Relaxed structures: PbTiO3

In PbTiO3, one Pb atom in 8 was replaced by Ru or Hf. All runs used one cell of 40 atoms, in which the atoms and the lattice relaxed.

Ru substituting for Pb in PbTiO3 (P4mm), 1 in 8, spin-polarized, relaxed in r2SCAN:
{"group": "I4mm", "cell": {"a": 10.96, "c": 8.741}, "sites": [["O", "8c", 0.1263, 0.1263, 0.6903], ["O", "8c", 0.1287, 0.1287, 0.1806], ["O", "8d", 0, 0.2481, 0.4246], ["O", "8d", 0, 0.2571, 0.9404], ["O", "16e", 0.1229, 0.3736, 0.6849], ["Pb", "2a", 0, 0, 0.5152], ["Pb", "4b", 0, 0.5, 0.004], ["Pb", "8c", 0.2458, 0.2458, 0.5025], ["Ru", "2a", 0, 0, 0.1493], ["Ti", "8d", 0, 0.2479, 0.7425], ["Ti", "8d", 0, 0.2559, 0.2249]]}

Ru substituting for Pb in PbTiO3 (P4mm), 1 in 8, spin-polarized, relaxed in PBEsol:
{"group": "I4mm", "cell": {"a": 10.95, "c": 8.539}, "sites": [["O", "8c", 0.1268, 0.1268, 0.6934], ["O", "8c", 0.1282, 0.1282, 0.1786], ["O", "8d", 0, 0.2459, 0.4273], ["O", "8d", 0, 0.2584, 0.9454], ["O", "16e", 0.1229, 0.3735, 0.6863], ["Pb", "2a", 0, 0, 0.5125], ["Pb", "4b", 0, 0.5, 0.4993], ["Pb", "8c", 0.2437, 0.2437, 0.4972], ["Ru", "2a", 0, 0, 0.1559], ["Ti", "8d", 0, 0.248, 0.742], ["Ti", "8d", 0, 0.2555, 0.2205]]}

Ru substituting for Pb in PbTiO3 (P4mm), 1 in 8, spin-polarized, relaxed in r2SCAN+rVV10:
{"group": "I4mm", "cell": {"a": 10.989, "c": 8.435}, "sites": [["O", "8c", 0.1266, 0.1266, 0.3076], ["O", "8c", 0.1284, 0.1284, 0.8192], ["O", "8d", 0, 0.2469, 0.569], ["O", "8d", 0, 0.2568, 0.0542], ["O", "16e", 0.1231, 0.3738, 0.3128], ["Pb", "2a", 0, 0, 0.4888], ["Pb", "4b", 0, 0.5, 0.0022], ["Pb", "8c", 0.2454, 0.2454, 0.5045], ["Ru", "2a", 0, 0, 0.8563], ["Ti", "8d", 0, 0.2477, 0.2605], ["Ti", "8d", 0, 0.2556, 0.7783]]}

Hf substituting for Pb in PbTiO3 (P4mm), 1 in 8, relaxed in r2SCAN:
{"group": "I4mm", "cell": {"a": 10.803, "c": 9.018}, "sites": [["Hf", "2a", 0, 0, 0.9556], ["O", "8c", 0.1173, 0.1173, 0.8173], ["O", "8c", 0.1252, 0.1252, 0.3317], ["O", "8d", 0, 0.1914, 0.0722], ["O", "8d", 0, 0.2526, 0.5615], ["O", "16e", 0.1264, 0.3726, 0.8085], ["Pb", "2a", 0, 0, 0.5043], ["Pb", "4b", 0, 0.5, 0.4689], ["Pb", "8c", 0.2456, 0.2456, 0.9878], ["Ti", "8d", 0, 0.2369, 0.2646], ["Ti", "8d", 0, 0.2527, 0.7546]]}

Hf substituting for Pb in PbTiO3 (P4mm), 1 in 8, relaxed in PBEsol:
{"group": "I4mm", "cell": {"a": 10.803, "c": 8.788}, "sites": [["Hf", "2a", 0, 0, 0.0434], ["O", "8c", 0.1171, 0.1171, 0.1867], ["O", "8c", 0.1256, 0.1256, 0.6665], ["O", "8d", 0, 0.1906, 0.928], ["O", "8d", 0, 0.2552, 0.4457], ["O", "16e", 0.1262, 0.3722, 0.1929], ["Pb", "2a", 0, 0, 0.4915], ["Pb", "4b", 0, 0.5, 0.0261], ["Pb", "8c", 0.2434, 0.2434, 0.0078], ["Ti", "8d", 0, 0.2378, 0.7297], ["Ti", "8d", 0, 0.253, 0.2468]]}

Hf substituting for Pb in PbTiO3 (P4mm), 1 in 8, relaxed in r2SCAN+rVV10:
{"group": "I4mm", "cell": {"a": 10.83, "c": 8.734}, "sites": [["Hf", "2a", 0, 0, 0.9561], ["O", "8c", 0.1172, 0.1172, 0.8122], ["O", "8c", 0.1257, 0.1257, 0.3329], ["O", "8d", 0, 0.192, 0.07], ["O", "8d", 0, 0.2549, 0.5538], ["O", "16e", 0.1258, 0.3722, 0.8079], ["Pb", "2a", 0, 0, 0.5085], ["Pb", "4b", 0, 0.5, 0.4754], ["Pb", "8c", 0.2438, 0.2438, 0.9933], ["Ti", "8d", 0, 0.2379, 0.2705], ["Ti", "8d", 0, 0.253, 0.7539]]}
